Computed properties of Rh2Au4In7Sn (Pm)

Rh2Au4In7Sn was built from RhPt2Sn4 (R-3m) by replacing 87.5% of the Sn by In in an ordered pattern, then replacing Pt by Au.

How was it computed?
Our DFT code relaxed the cell in r2SCAN, with our DFT code's soft PAW datasets, plane waves to 500 eV, Gaussian smearing of 0.1 eV. A copy was also relaxed with the hybrid HSE06 (our DFT code) and PBEsol (our DFT code).

Computing times, on virtual CPUs of a shared AMD EPYC server
Method | k-points | One run
r2SCAN (our DFT code) | 8×5×4 | 2.9 min on 2 CPUs
r2SCAN (VASP) | 8×5×4 | not given
PBEsol (our DFT code) | 8×5×4 | 3.3 min on 1 CPU
r2SCAN (our DFT code, second run) | 8×5×4 | 2.2 min on 2 CPUs
HSE06 (our DFT code) | 8×5×4 | 2.4 min on 12 CPUs
One run is the wall time to compute the 14-atom cell from scratch, at fixed geometry with those k-points, plus any analysis of its bands, orbitals and charges, which differs between methods.

HSE06 tends to make a metal's bands too wide and its moments too large, so a GGA is often nearer to measurement. The density of states is a broadened average over interpolated bands, and can be 20% or more from the value at the Fermi level itself.

Where are the atoms?
data_Rh2Au4In7Sn
_symmetry_space_group_name_H-M 'Pm'
_symmetry_Int_Tables_number 6
_cell_length_a 7.42
_cell_length_b 4.243
_cell_length_c 10.136
_cell_angle_alpha 90
_cell_angle_beta 104
_cell_angle_gamma 90
loop_
_atom_site_label
_atom_site_fract_x
_atom_site_fract_y
_atom_site_fract_z
Rh1 0.9984 0 0.0022
Rh2 0.5017 0.5 0.9973
In1 0.8014 0 0.4028
Sn1 0.3045 0.5 0.411
In2 0.193 0 0.5947
In3 0.701 0.5 0.5929
In4 0.1283 0.5 0.883
In5 0.6292 0 0.8777
In6 0.8716 0.5 0.1229
In7 0.3712 0 0.1155
Au1 0.9078 0 0.7221
Au2 0.4073 0.5 0.7182
Au3 0.097 0 0.2814
Au4 0.5878 0.5 0.2784

What is known of its stability?
At 0 K, the machine-learned potential PET-OMat-S finds no imaginary vibration in a supercell of 28 atoms.

What does the calculation predict?
Property | r2SCAN | HSE06 | PBEsol
Formation energy (eV/atom) | −0.277 | −0.276 | −0.217
Volume per atom (Å³) | 22.12 | 22.18 | 21.70
Density of states within 0.4 eV of E_F (states/eV per atom) | 0.37 | 0.32 | 0.39

It has no band gap in r2SCAN. It has none in HSE06 either.